Orthorhombic B3P2As from first principles

The starting structure is that of BP (P6_3mc), with 1/3 of the P replaced by As in one ordered arrangement.

We optimised the atoms and lattice with plane-wave r2SCAN in VASP, keeping the symmetry. We then ran the hybrid HSE06 (VASP) on the result. For comparison we relaxed it with PBEsol (VASP).

Computing times, on virtual CPUs of a shared AMD EPYC server
Method | k-points | One run
r2SCAN (VASP) | 7×5×7 | not given
r2SCAN (GPAW) | 7×5×7 | 12 min on 8 CPUs
PBEsol (VASP) | 7×5×7 | not given
GLLB-SC (GPAW) | 7×5×7 | 15 min on 2 CPUs
HSE06 (VASP) | 4×3×4 | not given
One run is the wall time to compute the 12-atom cell from scratch, at fixed geometry with those k-points, plus any analysis of its bands, orbitals and charges, which differs between methods.

The formation energy's elemental references include orthorhombic P.

data_B3P2As
_symmetry_space_group_name_H-M 'Cmc21'
_symmetry_Int_Tables_number 36
_cell_length_a 3.246
_cell_length_b 16.88
_cell_length_c 5.386
_cell_angle_alpha 90
_cell_angle_beta 90
_cell_angle_gamma 90
loop_
_atom_site_label
_atom_site_fract_x
_atom_site_fract_y
_atom_site_fract_z
B1 0 0.2774 0.4967
B2 0 0.6157 0.4922
B3 0 0.0598 0.0099
P1 0 0.2766 0.1232
P2 0 0.6138 0.1263
As1 0 0.0568 0.6267

Property | r2SCAN | HSE06 | PBEsol
Band gap (eV) | 1.25 | 1.75 | 0.88
Formation energy (eV/atom) | −0.341 | n/a | −0.280
Volume per atom (Å³) | 12.30 | n/a | 12.21
Bulk modulus (GPa) | n/a | n/a | 160

In r2SCAN the gap is indirect; the valence edge is mainly B p, P p and As p. The tight-binding model GFN1-xTB disagrees on the band gap, giving 2.34 eV.

At 0 K, PBEsol finds no imaginary vibration at the zone centre.